Relaxed structures: HfCo6Ge4Si2

In HfCo6Ge4Si2, every Hf atom was replaced by Ti, Zr or Nb. Each began in the structure of HfCo6Ge4Si2, and the atoms and the lattice relaxed within its symmetry.

HfCo6Ge4Si2 (P-6m2), relaxed in AM05 (VASP):
{"group": "P-6m2", "cell": {"a": 4.927, "c": 7.601}, "sites": [["Co", "6n", 0.5021, 0.0043, 0.2488], ["Ge", "1c", "1/3", "2/3", 0], ["Ge", "1d", "1/3", "2/3", 0.5], ["Ge", "2g", 0, 0, 0.3408], ["Hf", "1a", 0, 0, 0], ["Si", "1e", "2/3", "1/3", 0], ["Si", "1f", "2/3", "1/3", 0.5]]}

HfCo6Ge4Si2 (P-6m2), relaxed in vdW-DF-cx (SIESTA):
{"group": "P-6m2", "cell": {"a": 4.971, "c": 7.665}, "sites": [["Co", "6n", 0.5022, 0.0044, 0.2488], ["Ge", "1c", "1/3", "2/3", 0], ["Ge", "1d", "1/3", "2/3", 0.5], ["Ge", "2g", 0, 0, 0.3403], ["Hf", "1a", 0, 0, 0], ["Si", "1e", "2/3", "1/3", 0], ["Si", "1f", "2/3", "1/3", 0.5]]}

TiCo6Ge4Si2 (P-6m2), relaxed in r2SCAN (VASP):
{"group": "P-6m2", "cell": {"a": 4.944, "c": 7.497}, "sites": [["Co", "6n", 0.5022, 0.0045, 0.2489], ["Ge", "1c", "1/3", "2/3", 0], ["Ge", "1d", "1/3", "2/3", 0.5], ["Ge", "2g", 0, 0, 0.3344], ["Si", "1e", "2/3", "1/3", 0], ["Si", "1f", "2/3", "1/3", 0.5], ["Ti", "1a", 0, 0, 0]]}

TiCo6Ge4Si2 (P-6m2), relaxed in PBEsol (GPAW):
{"group": "P-6m2", "cell": {"a": 4.924, "c": 7.537}, "sites": [["Co", "6n", 0.502, 0.0041, 0.2484], ["Ge", "1c", "1/3", "2/3", 0], ["Ge", "1d", "1/3", "2/3", 0.5], ["Ge", "2g", 0, 0, 0.3349], ["Si", "1e", "2/3", "1/3", 0], ["Si", "1f", "2/3", "1/3", 0.5], ["Ti", "1a", 0, 0, 0]]}

TiCo6Ge4Si2 (P-6m2), relaxed in AM05 (VASP):
{"group": "P-6m2", "cell": {"a": 4.904, "c": 7.53}, "sites": [["Co", "6n", 0.5021, 0.0043, 0.2482], ["Ge", "1c", "1/3", "2/3", 0], ["Ge", "1d", "1/3", "2/3", 0.5], ["Ge", "2g", 0, 0, 0.3348], ["Si", "1e", "2/3", "1/3", 0], ["Si", "1f", "2/3", "1/3", 0.5], ["Ti", "1a", 0, 0, 0]]}

TiCo6Ge4Si2 (P-6m2), relaxed in vdW-DF-cx (SIESTA):
{"group": "P-6m2", "cell": {"a": 4.941, "c": 7.605}, "sites": [["Co", "6n", 0.5022, 0.0044, 0.2482], ["Ge", "1c", "1/3", "2/3", 0], ["Ge", "1d", "1/3", "2/3", 0.5], ["Ge", "2g", 0, 0, 0.3346], ["Si", "1e", "2/3", "1/3", 0], ["Si", "1f", "2/3", "1/3", 0.5], ["Ti", "1a", 0, 0, 0]]}

ZrCo6Ge4Si2 (P-6m2), relaxed in r2SCAN (VASP):
{"group": "P-6m2", "cell": {"a": 4.978, "c": 7.586}, "sites": [["Co", "6n", 0.5022, 0.0045, 0.25], ["Ge", "1c", "1/3", "2/3", 0], ["Ge", "1d", "1/3", "2/3", 0.5], ["Ge", "2g", 0, 0, 0.3413], ["Si", "1e", "2/3", "1/3", 0], ["Si", "1f", "2/3", "1/3", 0.5], ["Zr", "1a", 0, 0, 0]]}

ZrCo6Ge4Si2 (P-6m2), relaxed in PBEsol (GPAW):
{"group": "P-6m2", "cell": {"a": 4.958, "c": 7.611}, "sites": [["Co", "6n", 0.5021, 0.0041, 0.2495], ["Ge", "1c", "1/3", "2/3", 0], ["Ge", "1d", "1/3", "2/3", 0.5], ["Ge", "2g", 0, 0, 0.3409], ["Si", "1e", "2/3", "1/3", 0], ["Si", "1f", "2/3", "1/3", 0.5], ["Zr", "1a", 0, 0, 0]]}

ZrCo6Ge4Si2 (P-6m2), relaxed in AM05 (VASP):
{"group": "P-6m2", "cell": {"a": 4.94, "c": 7.606}, "sites": [["Co", "6n", 0.5022, 0.0044, 0.2493], ["Ge", "1c", "1/3", "2/3", 0], ["Ge", "1d", "1/3", "2/3", 0.5], ["Ge", "2g", 0, 0, 0.341], ["Si", "1e", "2/3", "1/3", 0], ["Si", "1f", "2/3", "1/3", 0.5], ["Zr", "1a", 0, 0, 0]]}

ZrCo6Ge4Si2 (P-6m2), relaxed in vdW-DF-cx (SIESTA):
{"group": "P-6m2", "cell": {"a": 4.982, "c": 7.668}, "sites": [["Co", "6n", 0.5023, 0.0045, 0.2493], ["Ge", "1c", "1/3", "2/3", 0], ["Ge", "1d", "1/3", "2/3", 0.5], ["Ge", "2g", 0, 0, 0.3405], ["Si", "1e", "2/3", "1/3", 0], ["Si", "1f", "2/3", "1/3", 0.5], ["Zr", "1a", 0, 0, 0]]}

NbCo6Ge4Si2 (P-6m2), relaxed in PBEsol (GPAW):
{"group": "P-6m2", "cell": {"a": 4.923, "c": 7.576}, "sites": [["Co", "6n", 0.502, 0.0041, 0.2486], ["Ge", "1c", "1/3", "2/3", 0], ["Ge", "1d", "1/3", "2/3", 0.5], ["Ge", "2g", 0, 0, 0.3367], ["Nb", "1a", 0, 0, 0], ["Si", "1e", "2/3", "1/3", 0], ["Si", "1f", "2/3", "1/3", 0.5]]}

NbCo6Ge4Si2 (P-6m2), relaxed in AM05 (VASP):
{"group": "P-6m2", "cell": {"a": 4.906, "c": 7.57}, "sites": [["Co", "6n", 0.5022, 0.0044, 0.2487], ["Ge", "1c", "1/3", "2/3", 0], ["Ge", "1d", "1/3", "2/3", 0.5], ["Ge", "2g", 0, 0, 0.3368], ["Nb", "1a", 0, 0, 0], ["Si", "1e", "2/3", "1/3", 0], ["Si", "1f", "2/3", "1/3", 0.5]]}

NbCo6Ge4Si2 (P-6m2), relaxed in vdW-DF-cx (SIESTA):
{"group": "P-6m2", "cell": {"a": 4.941, "c": 7.647}, "sites": [["Co", "6n", 0.5022, 0.0044, 0.249], ["Ge", "1c", "1/3", "2/3", 0], ["Ge", "1d", "1/3", "2/3", 0.5], ["Ge", "2g", 0, 0, 0.3364], ["Nb", "1a", 0, 0, 0], ["Si", "1e", "2/3", "1/3", 0], ["Si", "1f", "2/3", "1/3", 0.5]]}
